Relaxed structures: Ti2Ni2SiGe

In Ti2Ni2SiGe at 8 GPa, every Ni atom was replaced by Co, Pd, Ir or Pt. Each began in the structure of Ti2Ni2SiGe, and the atoms and the lattice relaxed at 8 GPa within its symmetry.

Ti2Ni2SiGe (P21/m), at 8 GPa, relaxed in GAM (VASP):
{"group": "P2_1/m", "cell": {"a": 5.975, "b": 3.61, "c": 7.019, "beta": 90.55}, "sites": [["Ge", "2e", 0.2412, 0.75, 0.3728], ["Ni", "2e", 0.1459, 0.25, 0.564], ["Ni", "2e", 0.3589, 0.75, 0.0536], ["Si", "2e", 0.2631, 0.25, 0.877], ["Ti", "2e", 0.0242, 0.25, 0.1764], ["Ti", "2e", 0.4685, 0.75, 0.6877]]}

Ti2Co2SiGe (P21/m), at 8 GPa, relaxed in r2SCAN (our DFT code):
{"group": "P2_1/m", "cell": {"a": 6.051, "b": 3.677, "c": 6.83, "beta": 90.47}, "sites": [["Co", "2e", 0.1456, 0.25, 0.5742], ["Co", "2e", 0.359, 0.75, 0.0606], ["Ge", "2e", 0.2348, 0.75, 0.386], ["Si", "2e", 0.2705, 0.25, 0.8909], ["Ti", "2e", 0.0126, 0.25, 0.1919], ["Ti", "2e", 0.4811, 0.75, 0.6996]]}

Ti2Co2SiGe (P21/m), at 8 GPa, relaxed in PBEsol (our DFT code):
{"group": "P2_1/m", "cell": {"a": 6.004, "b": 3.659, "c": 6.825, "beta": 90.49}, "sites": [["Co", "2e", 0.1474, 0.25, 0.5719], ["Co", "2e", 0.3571, 0.75, 0.0593], ["Ge", "2e", 0.235, 0.75, 0.3837], ["Si", "2e", 0.2701, 0.25, 0.8886], ["Ti", "2e", 0.015, 0.25, 0.19], ["Ti", "2e", 0.4791, 0.75, 0.6973]]}

Ti2Co2SiGe (P21/m), at 8 GPa, relaxed in GAM (VASP):
{"group": "P2_1/m", "cell": {"a": 5.895, "b": 3.665, "c": 6.937, "beta": 90.9}, "sites": [["Co", "2e", 0.1541, 0.25, 0.567], ["Co", "2e", 0.3536, 0.75, 0.0579], ["Ge", "2e", 0.2364, 0.75, 0.3795], ["Si", "2e", 0.2662, 0.25, 0.8849], ["Ti", "2e", 0.0194, 0.25, 0.183], ["Ti", "2e", 0.4733, 0.75, 0.6996]]}

Ti2Co2SiGe (P21/m), at 8 GPa, relaxed in HSE06 (our DFT code):
{"group": "P2_1/m", "cell": {"a": 6.039, "b": 3.674, "c": 6.778, "beta": 90.46}, "sites": [["Co", "2e", 0.1419, 0.25, 0.5766], ["Co", "2e", 0.3632, 0.75, 0.0627], ["Ge", "2e", 0.2368, 0.75, 0.3897], ["Si", "2e", 0.2682, 0.25, 0.8949], ["Ti", "2e", 0.0103, 0.25, 0.1965], ["Ti", "2e", 0.4832, 0.75, 0.705]]}

Ti2Pd2SiGe (P21/m), at 8 GPa, relaxed in r2SCAN (our DFT code):
{"group": "P2_1/m", "cell": {"a": 6.265, "b": 3.746, "c": 7.39, "beta": 90.61}, "sites": [["Ge", "2e", 0.254, 0.75, 0.373], ["Pd", "2e", 0.1459, 0.25, 0.5689], ["Pd", "2e", 0.356, 0.75, 0.0557], ["Si", "2e", 0.2514, 0.25, 0.8762], ["Ti", "2e", 0.031, 0.25, 0.1756], ["Ti", "2e", 0.4659, 0.75, 0.6831]]}

Ti2Pd2SiGe (P21/m), at 8 GPa, relaxed in PBEsol (our DFT code):
{"group": "P2_1/m", "cell": {"a": 6.208, "b": 3.734, "c": 7.354, "beta": 90.61}, "sites": [["Ge", "2e", 0.2544, 0.75, 0.373], ["Pd", "2e", 0.1464, 0.25, 0.5677], ["Pd", "2e", 0.3554, 0.75, 0.0554], ["Si", "2e", 0.2509, 0.25, 0.876], ["Ti", "2e", 0.0318, 0.25, 0.1765], ["Ti", "2e", 0.4657, 0.75, 0.6833]]}

Ti2Pd2SiGe (P21/m), at 8 GPa, relaxed in GAM (VASP):
{"group": "P2_1/m", "cell": {"a": 6.1, "b": 3.76, "c": 7.494, "beta": 90.59}, "sites": [["Ge", "2e", 0.2593, 0.75, 0.3716], ["Pd", "2e", 0.1491, 0.25, 0.5655], ["Pd", "2e", 0.3529, 0.75, 0.0549], ["Si", "2e", 0.247, 0.25, 0.8738], ["Ti", "2e", 0.0342, 0.25, 0.1759], ["Ti", "2e", 0.459, 0.75, 0.69]]}

Ti2Pd2SiGe (P21/m), at 8 GPa, relaxed in HSE06 (our DFT code):
{"group": "P2_1/m", "cell": {"a": 6.261, "b": 3.73, "c": 7.371, "beta": 90.59}, "sites": [["Ge", "2e", 0.2542, 0.75, 0.3724], ["Pd", "2e", 0.1457, 0.25, 0.5686], ["Pd", "2e", 0.3564, 0.75, 0.0557], ["Si", "2e", 0.2507, 0.25, 0.8759], ["Ti", "2e", 0.0305, 0.25, 0.1752], ["Ti", "2e", 0.4661, 0.75, 0.683]]}

Ti2Ir2SiGe (P21/m), at 8 GPa, relaxed in r2SCAN (our DFT code):
{"group": "P2_1/m", "cell": {"a": 6.183, "b": 3.845, "c": 7.239, "beta": 90.32}, "sites": [["Ge", "2e", 0.2402, 0.75, 0.3754], ["Ir", "2e", 0.1556, 0.25, 0.5716], ["Ir", "2e", 0.3428, 0.75, 0.0522], ["Si", "2e", 0.2708, 0.25, 0.8782], ["Ti", "2e", 0.0236, 0.25, 0.1825], ["Ti", "2e", 0.4725, 0.75, 0.6837]]}

Ti2Ir2SiGe (P21/m), at 8 GPa, relaxed in PBEsol (our DFT code):
{"group": "P2_1/m", "cell": {"a": 6.126, "b": 3.839, "c": 7.217, "beta": 90.38}, "sites": [["Ge", "2e", 0.242, 0.75, 0.3747], ["Ir", "2e", 0.1561, 0.25, 0.5689], ["Ir", "2e", 0.3433, 0.75, 0.0517], ["Si", "2e", 0.2676, 0.25, 0.8777], ["Ti", "2e", 0.0243, 0.25, 0.1824], ["Ti", "2e", 0.4718, 0.75, 0.6849]]}

Ti2Ir2SiGe (P21/m), at 8 GPa, relaxed in GAM (VASP):
{"group": "P2_1/m", "cell": {"a": 6.003, "b": 3.835, "c": 7.333, "beta": 90.75}, "sites": [["Ge", "2e", 0.2503, 0.75, 0.375], ["Ir", "2e", 0.1574, 0.25, 0.5663], ["Ir", "2e", 0.3459, 0.75, 0.054], ["Si", "2e", 0.2559, 0.25, 0.878], ["Ti", "2e", 0.028, 0.25, 0.1811], ["Ti", "2e", 0.4659, 0.75, 0.695]]}

Ti2Ir2SiGe (P21/m), at 8 GPa, relaxed in HSE06 (our DFT code):
{"group": "P2_1/m", "cell": {"a": 6.157, "b": 3.849, "c": 7.217, "beta": 90.15}, "sites": [["Ge", "2e", 0.249, 0.75, 0.3794], ["Ir", "2e", 0.1471, 0.25, 0.5777], ["Ir", "2e", 0.3365, 0.75, 0.0488], ["Si", "2e", 0.2791, 0.25, 0.8769], ["Ti", "2e", 0.0217, 0.25, 0.1951], ["Ti", "2e", 0.4764, 0.75, 0.6797]]}

Ti2Pt2SiGe (P21/m), at 8 GPa, relaxed in r2SCAN (our DFT code):
{"group": "P2_1/m", "cell": {"a": 6.289, "b": 3.78, "c": 7.369, "beta": 90.61}, "sites": [["Ge", "2e", 0.2519, 0.75, 0.3751], ["Pt", "2e", 0.1485, 0.25, 0.5736], ["Pt", "2e", 0.3533, 0.75, 0.0569], ["Si", "2e", 0.2541, 0.25, 0.8784], ["Ti", "2e", 0.0287, 0.25, 0.1734], ["Ti", "2e", 0.4692, 0.75, 0.6811]]}

Ti2Pt2SiGe (P21/m), at 8 GPa, relaxed in PBEsol (our DFT code):
{"group": "P2_1/m", "cell": {"a": 6.233, "b": 3.769, "c": 7.346, "beta": 90.66}, "sites": [["Ge", "2e", 0.2538, 0.75, 0.3749], ["Pt", "2e", 0.1485, 0.25, 0.5718], ["Pt", "2e", 0.353, 0.75, 0.0561], ["Si", "2e", 0.2523, 0.25, 0.8779], ["Ti", "2e", 0.0302, 0.25, 0.1751], ["Ti", "2e", 0.4684, 0.75, 0.6821]]}

Ti2Pt2SiGe (P21/m), at 8 GPa, relaxed in GAM (VASP):
{"group": "P2_1/m", "cell": {"a": 6.138, "b": 3.772, "c": 7.464, "beta": 90.6}, "sites": [["Ge", "2e", 0.2579, 0.75, 0.3732], ["Pt", "2e", 0.1502, 0.25, 0.5688], ["Pt", "2e", 0.3514, 0.75, 0.0558], ["Si", "2e", 0.2493, 0.25, 0.8751], ["Ti", "2e", 0.0318, 0.25, 0.175], ["Ti", "2e", 0.4627, 0.75, 0.6882]]}

Ti2Pt2SiGe (P21/m), at 8 GPa, relaxed in HSE06 (our DFT code):
{"group": "P2_1/m", "cell": {"a": 6.286, "b": 3.761, "c": 7.348, "beta": 90.6}, "sites": [["Ge", "2e", 0.2527, 0.75, 0.3745], ["Pt", "2e", 0.1474, 0.25, 0.573], ["Pt", "2e", 0.3544, 0.75, 0.0568], ["Si", "2e", 0.2529, 0.25, 0.8779], ["Ti", "2e", 0.0283, 0.25, 0.1725], ["Ti", "2e", 0.469, 0.75, 0.6808]]}
